Relaxed structures: MgCd5SeTe5

One point defect at a time was put into MgCd5SeTe5: Cd vacancy (site 2 of 5); Cd vacancy (site 3 of 5); Te vacancy (site 1 of 5). The perfect cell has 24 atoms. Its lattice was held, and the atoms relaxed.

MgCd5SeTe5 (Pm), relaxed in PBEsol (our DFT code):
{"group": "Pm", "cell": {"a": 7.842, "b": 4.544, "c": 11.084, "beta": 90.18}, "sites": [["Cd", "1a", 0.3342, 0, 0.6712], ["Cd", "1a", 0.6662, 0, 0.3203], ["Cd", "1b", 0.1685, 0.5, 0.3315], ["Cd", "1b", 0.5115, 0.5, 0.0085], ["Cd", "1b", 0.8354, 0.5, 0.6625], ["Mg", "1a", 0.9821, 0, 0.0074], ["Se", "1a", 0.667, 0, 0.081], ["Te", "1a", 0.3367, 0, 0.4177], ["Te", "1a", 0.998, 0, 0.7547], ["Te", "1b", 0.165, 0.5, 0.0794], ["Te", "1b", 0.5045, 0.5, 0.7555], ["Te", "1b", 0.8311, 0.5, 0.4103]]}

A neutral Cd vacancy (site 2 of 5) in MgCd5SeTe5 (Pm), 24-atom cell, relaxed in PBEsol (our DFT code):
23
Lattice="-7.8424 4.5436 0.0121 7.8424 4.5436 -0.0121 0.0171 4.5436 -11.084" pbc="T T T"
Mg -0.135 9.087 -11.053
Mg 7.714 9.087 -11.038
Te 1.318 6.812 -10.179
Se -2.622 9.087 -10.207
Se 5.234 9.087 -10.212
Te 1.318 11.362 -10.179
Cd -2.722 9.087 -7.538
Cd 5.248 9.087 -7.546
Cd 1.408 6.696 -7.37
Cd -6.434 6.935 -7.357
Te -1.296 6.832 -6.515
Te 6.547 6.798 -6.527
Te 2.645 9.087 -6.446
Te 2.697 4.544 -6.13
Cd -1.342 2.351 -3.675
Cd -1.342 6.736 -3.675
Cd -5.116 4.544 -3.59
Te 0.163 4.544 -2.784
Te 3.84 6.622 -2.826
Te -4.002 7.008 -2.814
Te -0.006 9.087 -2.768
Cd -3.838 2.273 -0.013
Cd -3.838 6.815 -0.013

A neutral Cd vacancy (site 2 of 5) in MgCd5SeTe5 (Pm), 24-atom cell, relaxed in r2SCAN (VASP) (doubtful: a missing or small moment may come from starting with too little spin, or none):
23
Lattice="-7.9075 4.5852 0.0094 7.9075 4.5852 -0.0094 0.0132 4.5852 -11.1933" pbc="T T T"
Cd -3.852 6.88 -11.185
Cd -3.852 11.461 -11.185
Mg -0.135 9.17 -11.138
Mg 7.78 9.17 -11.139
Te 1.309 6.873 -10.296
Se -2.619 9.17 -10.307
Se 5.303 9.17 -10.314
Te 1.309 11.468 -10.296
Cd -2.743 9.17 -7.617
Cd 5.293 9.17 -7.621
Cd 1.414 6.764 -7.463
Cd -6.493 6.991 -7.454
Te -1.309 6.894 -6.584
Te 6.599 6.861 -6.594
Te 2.665 9.17 -6.521
Te 2.709 4.585 -6.239
Cd -1.347 2.354 -3.728
Cd -1.347 6.817 -3.728
Cd -5.18 4.585 -3.642
Te 0.097 4.585 -2.765
Te 3.889 6.72 -2.826
Te -4.018 7.036 -2.816
Te -0.011 9.17 -2.767

A neutral Cd vacancy (site 3 of 5) in MgCd5SeTe5 (Pm), 24-atom cell, spin-polarized, relaxed in PBEsol (our DFT code):
23
Lattice="-7.8424 4.5436 0.0121 7.8424 4.5436 -0.0121 0.0171 4.5436 -11.084" pbc="T T T"
Cd -3.815 6.815 -10.963
Cd 3.914 6.815 -10.955
Mg -0.093 4.611 -10.932
Mg -0.093 9.019 -10.932
Se -2.604 9.094 -10.166
Se 5.239 9.08 -10.178
Te 1.305 11.359 -10.179
Te 1.303 6.815 -9.91
Cd -2.643 4.624 -7.476
Cd -2.643 9.007 -7.476
Cd -6.417 6.815 -7.343
Te 2.544 4.725 -6.569
Te -1.086 6.815 -6.619
Te 6.535 6.815 -6.568
Te 2.544 8.906 -6.569
Cd 2.628 4.543 -3.785
Cd -1.273 6.815 -3.822
Cd 6.56 6.815 -3.768
Cd 2.628 9.088 -3.785
Te 0.009 4.545 -2.706
Te -3.89 6.815 -2.737
Te 3.945 6.815 -2.73
Te 0.009 9.086 -2.706

A neutral Cd vacancy (site 3 of 5) in MgCd5SeTe5 (Pm), 24-atom cell, spin-polarized, relaxed in r2SCAN (VASP) (doubtful):
23
Lattice="-7.9075 4.5852 0.0094 7.9075 4.5852 -0.0094 0.0132 4.5852 -11.1933" pbc="T T T"
Cd -3.857 6.878 -11.081
Cd 4.033 6.878 -11.075
Mg -0.129 9.171 -11.054
Mg 7.779 9.17 -11.063
Se -2.609 9.172 -10.261
Se 5.298 9.169 -10.27
Te 1.302 11.463 -10.27
Te 1.297 6.878 -10.214
Cd -2.66 4.642 -7.539
Cd -2.66 9.114 -7.539
Cd -6.495 6.878 -7.407
Te -1.147 6.878 -6.672
Te 2.579 4.735 -6.62
Te 6.587 6.878 -6.605
Te 2.579 9.02 -6.62
Cd 2.642 4.594 -3.802
Cd -1.274 6.878 -3.844
Cd 6.613 6.878 -3.78
Cd 2.642 9.162 -3.802
Te -3.925 6.878 -2.764
Te 0.005 4.584 -2.706
Te 3.976 6.878 -2.747
Te 0.005 9.172 -2.706

A neutral Te vacancy (site 1 of 5) in MgCd5SeTe5 (Pm), 24-atom cell, relaxed in PBEsol (our DFT code):
23
Lattice="-7.8424 4.5436 0.0121 7.8424 4.5436 -0.0121 0.0171 4.5436 -11.084" pbc="T T T"
Mg 7.613 9.105 -10.955
Mg -0.229 9.069 -10.943
Se -2.762 8.997 -10.319
Se 5.08 9.178 -10.331
Te 1.275 6.815 -10.172
Te 1.254 11.359 -10.131
Cd -2.679 9.034 -7.626
Cd 5.163 9.14 -7.638
Cd 1.395 6.815 -7.373
Cd -6.338 6.815 -7.254
Te 6.566 6.815 -6.683
Te -1.313 6.815 -6.571
Te 2.725 4.622 -6.209
Te 2.725 9.009 -6.209
Cd -0.529 2.272 -3.99
Cd -1.535 6.815 -3.761
Cd 2.815 5.199 -3.263
Cd 2.815 8.431 -3.263
Te -4.144 6.815 -2.798
Te 0.016 4.665 -2.697
Te 0.016 8.966 -2.697
Cd 3.716 6.815 -0.514
Cd -3.858 6.815 -0.016

A neutral Te vacancy (site 1 of 5) in MgCd5SeTe5 (Pm), 24-atom cell, relaxed in r2SCAN (VASP):
23
Lattice="-7.9075 4.5852 0.0094 7.9075 4.5852 -0.0094 0.0132 4.5852 -11.1933" pbc="T T T"
Mg -0.225 9.151 -11.068
Mg 7.683 9.19 -11.077
Se -2.75 9.087 -10.417
Se 5.158 9.254 -10.426
Te 1.261 6.878 -10.283
Te 1.245 11.463 -10.256
Cd -2.704 9.118 -7.695
Cd 5.204 9.223 -7.704
Cd 1.393 6.878 -7.457
Cd -6.407 6.878 -7.355
Te 6.612 6.878 -6.726
Te -1.332 6.878 -6.626
Te 2.731 4.66 -6.292
Te 2.731 9.096 -6.292
Cd -0.545 2.293 -4.015
Cd -1.549 6.878 -3.789
Cd 2.837 5.254 -3.306
Cd 2.837 8.502 -3.306
Te -4.173 6.878 -2.813
Te 0.006 4.699 -2.711
Te 0.006 9.056 -2.711
Cd 3.776 6.878 -0.465
Cd -3.894 6.878 -0.009
